Relaxed structures: SrB6

Films of SrB6 with (110) faces were cut to different thicknesses. Each has the bulk's composition, and bare surfaces. The in-plane lattice was held at the bulk's, and all atoms relaxed.

The (110) surface of SrB6 (Pm-3m), 5.9 Å film, relaxed in r2SCAN (VASP):
14
Lattice="4.1905 0 0 0 5.9263 0 0 0 17.7082" pbc="T T F"
B 2.095 0.813 6.539
B 2.095 5.114 6.539
Sr 0 2.963 7.309
B 0.829 0 7.367
B 3.362 0 7.367
B 2.095 0.835 8.302
B 2.095 5.091 8.302
B 2.095 2.128 9.406
B 2.095 3.798 9.406
B 0.829 2.963 10.342
B 3.362 2.963 10.342
Sr 0 0 10.399
B 2.095 2.15 11.169
B 2.095 3.776 11.169

The (110) surface of SrB6 (Pm-3m), 8.9 Å film, relaxed in r2SCAN (VASP):
21
Lattice="4.1905 0 0 0 5.9263 0 0 0 20.6606" pbc="T T F"
B 2.095 0.811 6.526
B 2.095 5.115 6.526
Sr 0 2.963 7.304
B 0.831 0 7.358
B 3.36 0 7.358
B 2.095 0.845 8.295
B 2.095 5.081 8.295
B 2.095 2.093 9.453
B 2.095 3.833 9.453
Sr 0 0 10.33
B 0.849 2.963 10.33
B 3.342 2.963 10.33
B 2.095 2.093 11.207
B 2.095 3.833 11.207
B 2.095 0.845 12.366
B 2.095 5.081 12.366
B 0.831 0 13.303
B 3.36 0 13.303
Sr 0 2.963 13.356
B 2.095 0.811 14.135
B 2.095 5.115 14.135

The (110) surface of SrB6 (Pm-3m), 8.9 Å film, relaxed in PBEsol (VASP):
21
Lattice="4.1753 0 0 0 5.9048 0 0 0 20.6606" pbc="T T F"
B 2.088 0.813 6.53
B 2.088 5.091 6.53
B 0.828 0 7.37
B 3.347 0 7.37
Sr 0 2.952 7.358
B 2.088 0.847 8.297
B 2.088 5.058 8.297
B 2.088 2.082 9.455
B 2.088 3.823 9.455
Sr 0 0 10.33
B 0.845 2.952 10.33
B 3.331 2.952 10.33
B 2.088 2.082 11.206
B 2.088 3.823 11.206
B 2.088 0.847 12.364
B 2.088 5.058 12.364
B 0.828 0 13.29
B 3.347 0 13.29
Sr 0 2.952 13.303
B 2.088 0.813 14.131
B 2.088 5.091 14.131

The (110) surface of SrB6 (Pm-3m), 11.8 Å film, relaxed in r2SCAN (VASP):
28
Lattice="4.1905 0 0 0 5.9263 0 0 0 23.613" pbc="T T F"
B 2.095 0.805 6.518
B 2.095 5.121 6.518
Sr 0 2.963 7.311
B 0.83 0 7.35
B 3.36 0 7.35
B 2.095 0.844 8.293
B 2.095 5.082 8.293
B 2.095 2.091 9.447
B 2.095 3.835 9.447
Sr 0 0 10.329
B 0.851 2.963 10.322
B 3.339 2.963 10.322
B 2.095 2.085 11.202
B 2.095 3.842 11.202
B 2.095 0.879 12.411
B 2.095 5.048 12.411
B 0.851 0 13.291
B 3.339 0 13.291
Sr 0 2.963 13.284
B 2.095 0.872 14.166
B 2.095 5.054 14.166
B 2.095 2.119 15.32
B 2.095 3.808 15.32
Sr 0 0 16.302
B 0.83 2.963 16.263
B 3.36 2.963 16.263
B 2.095 2.158 17.095
B 2.095 3.768 17.095

The (110) surface of SrB6 (Pm-3m), 14.8 Å film, relaxed in r2SCAN (VASP):
35
Lattice="4.1905 0 0 0 5.9263 0 0 0 26.5655" pbc="T T F"
B 2.095 0.805 6.509
B 2.095 5.121 6.509
B 0.83 0 7.342
B 3.36 0 7.342
Sr 0 2.963 7.305
B 2.095 0.844 8.285
B 2.095 5.082 8.285
B 2.095 2.091 9.439
B 2.095 3.835 9.439
Sr 0 0 10.322
B 0.851 2.963 10.315
B 3.339 2.963 10.315
B 2.095 2.084 11.195
B 2.095 3.842 11.195
B 2.095 0.879 12.404
B 2.095 5.047 12.404
B 0.853 0 13.283
B 3.338 0 13.283
Sr 0 2.963 13.283
B 2.095 0.879 14.162
B 2.095 5.047 14.162
B 2.095 2.084 15.37
B 2.095 3.842 15.37
Sr 0 0 16.243
B 0.851 2.963 16.25
B 3.339 2.963 16.25
B 2.095 2.091 17.126
B 2.095 3.835 17.126
B 2.095 0.844 18.281
B 2.095 5.082 18.281
B 0.83 0 19.224
B 3.36 0 19.224
Sr 0 2.963 19.261
B 2.095 0.805 20.056
B 2.095 5.121 20.056

The (110) surface of SrB6 (Pm-3m), 14.8 Å film, relaxed in PBEsol (VASP):
35
Lattice="4.1753 0 0 0 5.9048 0 0 0 26.5655" pbc="T T F"
B 2.088 0.814 6.527
B 2.088 5.091 6.527
B 0.828 0 7.368
B 3.348 0 7.368
Sr 0 2.952 7.371
B 2.088 0.85 8.291
B 2.088 5.055 8.291
B 2.088 2.081 9.453
B 2.088 3.824 9.453
Sr 0 0 10.333
B 0.846 2.952 10.328
B 3.329 2.952 10.328
B 2.088 2.075 11.205
B 2.088 3.83 11.205
B 2.088 0.877 12.405
B 2.088 5.027 12.405
B 0.847 0 13.283
B 3.328 0 13.283
Sr 0 2.952 13.283
B 2.088 0.877 14.16
B 2.088 5.027 14.16
B 2.088 2.075 15.36
B 2.088 3.83 15.36
Sr 0 0 16.233
B 0.846 2.952 16.238
B 3.329 2.952 16.238
B 2.088 2.081 17.113
B 2.088 3.824 17.113
B 2.088 0.85 18.275
B 2.088 5.055 18.275
B 0.828 0 19.197
B 3.348 0 19.197
Sr 0 2.952 19.194
B 2.088 0.814 20.039
B 2.088 5.091 20.039
